Relaxed structures: KSrSb

In KSrSb, every Sr atom was replaced by Ca or Ba. Each began in the structure of KSrSb, and the atoms and the lattice relaxed within its symmetry.

KSrSb (P63/mmc), relaxed in mBEEF (VASP):
{"group": "P6_3/mmc", "cell": {"a": 5.848, "c": 7.272}, "sites": [["K", "2a", 0, 0, 0], ["Sb", "2d", "1/3", "2/3", 0.75], ["Sr", "2c", "1/3", "2/3", 0.25]]}

KCaSb (P63/mmc), relaxed in PBEsol (VASP):
{"group": "P6_3/mmc", "cell": {"a": 5.582, "c": 6.907}, "sites": [["Ca", "2c", "1/3", "2/3", 0.25], ["K", "2a", 0, 0, 0], ["Sb", "2d", "1/3", "2/3", 0.75]]}

KCaSb (P63/mmc), relaxed in mBEEF (VASP):
{"group": "P6_3/mmc", "cell": {"a": 5.663, "c": 7.078}, "sites": [["Ca", "2c", "1/3", "2/3", 0.25], ["K", "2a", 0, 0, 0], ["Sb", "2d", "1/3", "2/3", 0.75]]}

KCaSb (P63/mmc), relaxed in LDA (SIESTA):
{"group": "P6_3/mmc", "cell": {"a": 5.51, "c": 6.768}, "sites": [["Ca", "2c", "1/3", "2/3", 0.25], ["K", "2a", 0, 0, 0], ["Sb", "2d", "1/3", "2/3", 0.75]]}

KBaSb (P63/mmc), relaxed in r2SCAN (VASP):
{"group": "P6_3/mmc", "cell": {"a": 6.031, "c": 7.449}, "sites": [["Ba", "2c", "1/3", "2/3", 0.25], ["K", "2a", 0, 0, 0], ["Sb", "2d", "1/3", "2/3", 0.75]]}

KBaSb (P63/mmc), relaxed in mBEEF (VASP):
{"group": "P6_3/mmc", "cell": {"a": 6.024, "c": 7.515}, "sites": [["Ba", "2c", "1/3", "2/3", 0.25], ["K", "2a", 0, 0, 0], ["Sb", "2d", "1/3", "2/3", 0.75]]}

KBaSb (P63/mmc), relaxed in LDA (SIESTA):
{"group": "P6_3/mmc", "cell": {"a": 5.889, "c": 7.192}, "sites": [["Ba", "2c", "1/3", "2/3", 0.25], ["K", "2a", 0, 0, 0], ["Sb", "2d", "1/3", "2/3", 0.75]]}

KCaSb (P63/mmc), held on the lattice of KSrSb, relaxed in r2SCAN (VASP):
{"group": "P6_3/mmc", "cell": {"a": 5.837, "c": 7.2}, "sites": [["Ca", "2c", "1/3", "2/3", 0.25], ["K", "2a", 0, 0, 0], ["Sb", "2d", "1/3", "2/3", 0.75]]}

KCaSb (P63/mmc), held on the lattice of KSrSb, relaxed in PBEsol (VASP):
{"group": "P6_3/mmc", "cell": {"a": 5.78, "c": 7.084}, "sites": [["Ca", "2c", "1/3", "2/3", 0.25], ["K", "2a", 0, 0, 0], ["Sb", "2d", "1/3", "2/3", 0.75]]}

KCaSb (P63/mmc), held on the lattice of KSrSb, relaxed in mBEEF (VASP):
{"group": "P6_3/mmc", "cell": {"a": 5.848, "c": 7.272}, "sites": [["Ca", "2c", "1/3", "2/3", 0.25], ["K", "2a", 0, 0, 0], ["Sb", "2d", "1/3", "2/3", 0.75]]}

KCaSb (P63/mmc), held on the lattice of KSrSb, relaxed in LDA (SIESTA):
{"group": "P6_3/mmc", "cell": {"a": 5.705, "c": 6.955}, "sites": [["Ca", "2c", "1/3", "2/3", 0.25], ["K", "2a", 0, 0, 0], ["Sb", "2d", "1/3", "2/3", 0.75]]}
